Relaxed structures: Cu3PSe4

In Cu3PSe4, one P atom in 5 was replaced by Mo, Sn or Sb. All runs used one cell of 40 atoms, in which the atoms and the lattice relaxed.

Cu3PSe4 (I-42m), relaxed in r2SCAN+D3(BJ):
{"group": "I-42m", "cell": {"a": 5.462, "c": 10.754}, "sites": [["Cu", "2a", 0, 0, 0], ["Cu", "4d", 0, 0.5, 0.25], ["P", "2b", 0, 0, 0.5], ["Se", "8i", 0.2394, 0.2394, 0.3766]]}

Mo substituting for P in Cu3PSe4 (I-42m), 1 in 5, spin-polarized, relaxed in r2SCAN:
{"group": "I-4", "cell": {"a": 12.317, "c": 10.867}, "sites": [["Cu", "2a", 0, 0, 0], ["Cu", "2c", 0, 0.5, 0.25], ["Cu", "2d", 0, 0.5, 0.75], ["Cu", "8g", 0.0984, 0.2025, 0.247], ["Cu", "8g", 0.0995, 0.6966, 0.4998], ["Cu", "8g", 0.1029, 0.202, 0.7544], ["Mo", "2b", 0, 0, 0.5], ["P", "8g", 0.1017, 0.7001, 0.9986], ["Se", "8g", 0.0409, 0.3491, 0.1209], ["Se", "8g", 0.0514, 0.8492, 0.3735], ["Se", "8g", 0.0524, 0.8437, 0.876], ["Se", "8g", 0.0566, 0.3512, 0.6248], ["Se", "8g", 0.2449, 0.2539, 0.3784]]}

Mo substituting for P in Cu3PSe4 (I-42m), 1 in 5, spin-polarized, relaxed in PBEsol:
{"group": "I-4", "cell": {"a": 12.225, "c": 10.791}, "sites": [["Cu", "2a", 0, 0, 0], ["Cu", "2c", 0, 0.5, 0.25], ["Cu", "2d", 0, 0.5, 0.75], ["Cu", "8g", 0.0979, 0.2017, 0.2471], ["Cu", "8g", 0.1, 0.6964, 0.5001], ["Cu", "8g", 0.1033, 0.2028, 0.7548], ["Mo", "2b", 0, 0, 0.5], ["P", "8g", 0.1014, 0.7002, 0.9983], ["Se", "8g", 0.0429, 0.3494, 0.1227], ["Se", "8g", 0.0512, 0.8459, 0.8744], ["Se", "8g", 0.0521, 0.8494, 0.3737], ["Se", "8g", 0.0545, 0.3505, 0.6256], ["Se", "8g", 0.2448, 0.252, 0.3772]]}

Mo substituting for P in Cu3PSe4 (I-42m), 1 in 5, spin-polarized, relaxed in r2SCAN+D3(BJ):
{"group": "I-4", "cell": {"a": 12.24, "c": 10.797}, "sites": [["Cu", "2a", 0, 0, 0], ["Cu", "2c", 0, 0.5, 0.25], ["Cu", "2d", 0, 0.5, 0.75], ["Cu", "8g", 0.0983, 0.2025, 0.2468], ["Cu", "8g", 0.0994, 0.6963, 0.5], ["Cu", "8g", 0.103, 0.2021, 0.7548], ["Mo", "2b", 0, 0, 0.5], ["P", "8g", 0.1019, 0.7001, 0.9985], ["Se", "8g", 0.0409, 0.3492, 0.1209], ["Se", "8g", 0.0517, 0.8487, 0.3732], ["Se", "8g", 0.0524, 0.844, 0.8759], ["Se", "8g", 0.0564, 0.351, 0.6251], ["Se", "8g", 0.2448, 0.2535, 0.3784]]}

Mo substituting for P in Cu3PSe4 (I-42m), 1 in 5, spin-polarized, relaxed in HISS:
{"group": "I-4", "cell": {"a": 12.406, "c": 10.823}, "sites": [["Cu", "2a", 0, 0, 0], ["Cu", "2c", 0, 0.5, 0.25], ["Cu", "2d", 0, 0.5, 0.75], ["Cu", "8g", 0.0985, 0.2034, 0.2459], ["Cu", "8g", 0.0994, 0.6955, 0.4999], ["Cu", "8g", 0.1034, 0.2014, 0.7557], ["Mo", "2b", 0, 0, 0.5], ["P", "8g", 0.102, 0.6996, 0.998], ["Se", "8g", 0.0359, 0.3479, 0.1177], ["Se", "8g", 0.0501, 0.8513, 0.376], ["Se", "8g", 0.0544, 0.839, 0.8784], ["Se", "8g", 0.0615, 0.3523, 0.6233], ["Se", "8g", 0.2412, 0.743, 0.1184]]}

Sn substituting for P in Cu3PSe4 (I-42m), 1 in 5, relaxed in r2SCAN:
{"group": "I-4", "cell": {"a": 12.34, "c": 10.939}, "sites": [["Cu", "2a", 0, 0, 0], ["Cu", "2c", 0, 0.5, 0.25], ["Cu", "2d", 0, 0.5, 0.75], ["Cu", "8g", 0.0973, 0.6973, 0.4994], ["Cu", "8g", 0.101, 0.2039, 0.2433], ["Cu", "8g", 0.1017, 0.2033, 0.7578], ["P", "8g", 0.1032, 0.6993, 0.9989], ["Se", "8g", 0.0405, 0.3508, 0.1186], ["Se", "8g", 0.0532, 0.8433, 0.8769], ["Se", "8g", 0.0532, 0.8416, 0.3618], ["Se", "8g", 0.0563, 0.3509, 0.6263], ["Se", "8g", 0.2448, 0.2515, 0.3797], ["Sn", "2b", 0, 0, 0.5]]}

Sn substituting for P in Cu3PSe4 (I-42m), 1 in 5, relaxed in PBEsol:
{"group": "I-4", "cell": {"a": 12.248, "c": 10.861}, "sites": [["Cu", "2a", 0, 0, 0], ["Cu", "2c", 0, 0.5, 0.25], ["Cu", "2d", 0, 0.5, 0.75], ["Cu", "8g", 0.097, 0.6974, 0.4998], ["Cu", "8g", 0.1009, 0.204, 0.2428], ["Cu", "8g", 0.1019, 0.2034, 0.758], ["P", "8g", 0.1033, 0.6996, 0.9989], ["Se", "8g", 0.0422, 0.3515, 0.1196], ["Se", "8g", 0.0524, 0.8452, 0.8757], ["Se", "8g", 0.0537, 0.84, 0.3605], ["Se", "8g", 0.0549, 0.3504, 0.6275], ["Se", "8g", 0.2451, 0.2494, 0.3783], ["Sn", "2b", 0, 0, 0.5]]}

Sn substituting for P in Cu3PSe4 (I-42m), 1 in 5, relaxed in r2SCAN+D3(BJ):
{"group": "I-4", "cell": {"a": 12.26, "c": 10.869}, "sites": [["Cu", "2a", 0, 0, 0], ["Cu", "2c", 0, 0.5, 0.25], ["Cu", "2d", 0, 0.5, 0.75], ["Cu", "8g", 0.097, 0.6973, 0.4996], ["Cu", "8g", 0.1011, 0.2042, 0.243], ["Cu", "8g", 0.1017, 0.2033, 0.7582], ["P", "8g", 0.1033, 0.6994, 0.9989], ["Se", "8g", 0.0407, 0.351, 0.1185], ["Se", "8g", 0.0532, 0.8437, 0.8769], ["Se", "8g", 0.0533, 0.8413, 0.3615], ["Se", "8g", 0.0561, 0.3507, 0.6266], ["Se", "8g", 0.2448, 0.251, 0.3797], ["Sn", "2b", 0, 0, 0.5]]}

Sb substituting for P in Cu3PSe4 (I-42m), 1 in 5, relaxed in r2SCAN:
{"group": "I-4", "cell": {"a": 12.352, "c": 10.943}, "sites": [["Cu", "2a", 0, 0, 0], ["Cu", "2c", 0, 0.5, 0.25], ["Cu", "2d", 0, 0.5, 0.75], ["Cu", "8g", 0.0976, 0.697, 0.4987], ["Cu", "8g", 0.1011, 0.2034, 0.2426], ["Cu", "8g", 0.1019, 0.2042, 0.7584], ["P", "8g", 0.1029, 0.6991, 0.9988], ["Sb", "2b", 0, 0, 0.5], ["Se", "8g", 0.0401, 0.3504, 0.1194], ["Se", "8g", 0.053, 0.8427, 0.8779], ["Se", "8g", 0.0535, 0.8417, 0.3605], ["Se", "8g", 0.0564, 0.3513, 0.6256], ["Se", "8g", 0.2445, 0.2521, 0.3801]]}

Sb substituting for P in Cu3PSe4 (I-42m), 1 in 5, relaxed in PBEsol:
{"group": "I-4", "cell": {"a": 12.267, "c": 10.862}, "sites": [["Cu", "2a", 0, 0, 0], ["Cu", "2c", 0, 0.5, 0.25], ["Cu", "2d", 0, 0.5, 0.75], ["Cu", "8g", 0.0974, 0.6971, 0.4993], ["Cu", "8g", 0.1013, 0.2034, 0.2426], ["Cu", "8g", 0.1018, 0.2042, 0.7582], ["P", "8g", 0.1031, 0.6994, 0.9989], ["Sb", "2b", 0, 0, 0.5], ["Se", "8g", 0.0421, 0.3511, 0.1205], ["Se", "8g", 0.0521, 0.8451, 0.8765], ["Se", "8g", 0.0543, 0.8392, 0.359], ["Se", "8g", 0.0546, 0.3508, 0.627], ["Se", "8g", 0.2451, 0.2497, 0.3785]]}

Sb substituting for P in Cu3PSe4 (I-42m), 1 in 5, relaxed in r2SCAN+D3(BJ):
{"group": "I-4", "cell": {"a": 12.271, "c": 10.872}, "sites": [["Cu", "2a", 0, 0, 0], ["Cu", "2c", 0, 0.5, 0.25], ["Cu", "2d", 0, 0.5, 0.75], ["Cu", "8g", 0.0974, 0.697, 0.4989], ["Cu", "8g", 0.1014, 0.2036, 0.2424], ["Cu", "8g", 0.1018, 0.2044, 0.7587], ["P", "8g", 0.103, 0.6991, 0.9988], ["Sb", "2b", 0, 0, 0.5], ["Se", "8g", 0.0403, 0.3506, 0.1194], ["Se", "8g", 0.053, 0.843, 0.8779], ["Se", "8g", 0.0536, 0.8415, 0.3602], ["Se", "8g", 0.0562, 0.3512, 0.6258], ["Se", "8g", 0.2444, 0.2516, 0.3801]]}

Sb substituting for P in Cu3PSe4 (I-42m), 1 in 5, relaxed in HISS:
{"group": "I-4", "cell": {"a": 12.429, "c": 10.886}, "sites": [["Cu", "2a", 0, 0, 0], ["Cu", "2c", 0, 0.5, 0.25], ["Cu", "2d", 0, 0.5, 0.75], ["Cu", "8g", 0.098, 0.6965, 0.4981], ["Cu", "8g", 0.1015, 0.204, 0.7584], ["Cu", "8g", 0.1016, 0.2037, 0.2431], ["P", "8g", 0.1028, 0.6987, 0.9986], ["Sb", "2b", 0, 0, 0.5], ["Se", "8g", 0.0355, 0.3487, 0.1174], ["Se", "8g", 0.0517, 0.8467, 0.3636], ["Se", "8g", 0.0551, 0.8376, 0.8805], ["Se", "8g", 0.0608, 0.3527, 0.6229], ["Se", "8g", 0.2424, 0.7433, 0.1169]]}
